Trigonal Pd2CuAl4 from first principles

This crystal was modelled from Ni2CuAl4 (R-3m) by replacing Ni by Pt, then replacing Pt by Pd.

VASP relaxed the cell in r2SCAN, with PBE PAW potentials (Al, Cu, Pd), a 500 eV cutoff, Gaussian smearing of 0.1 eV. A copy was also relaxed with the machine-learned potential SevenNet-0.

Computing times, on virtual CPUs of a shared Intel Xeon server
Method | k-points | One run
r2SCAN (VASP) | 11×11×11 | not given
r2SCAN (GPAW) | 11×11×11 | 17 min on 8 CPUs
mBEEF (VASP) | 11×11×11 | not given
SevenNet-0 | n/a | under 1 s on 1 CPU
One run is the wall time to compute the 7-atom cell from scratch, at fixed geometry with those k-points, plus any analysis of its bands, orbitals and charges, which differs between methods.

The density of states is a broadened average over interpolated bands, and can be 20% or more from the value at the Fermi level itself.

The crystal is trigonal, R-3m (No. 166, hexagonal axes), with a = 4.219 Å, c = 20.513 Å. Its sites are Al 6c (0, 0, 0.1283), 6c (0, 0, 0.3796); Pd 6c (0, 0, 0.2513); Cu 3a (0, 0, 0).

Property | Method and value
Formation energy (eV/atom) | r2SCAN gives −0.622, SevenNet-0 gives −0.630
Volume per atom (Å³) | r2SCAN gives 15.06, SevenNet-0 gives 15.39
Bulk modulus (GPa) | SevenNet-0 gives 129
Density of states at E_F (states/eV per atom) | r2SCAN gives 0.29

It has no band gap in r2SCAN. The force field EAM has no result, as it relaxes the crystal to another structure.

At 0 K, SevenNet-0 finds no imaginary vibration in a supercell of 28 atoms.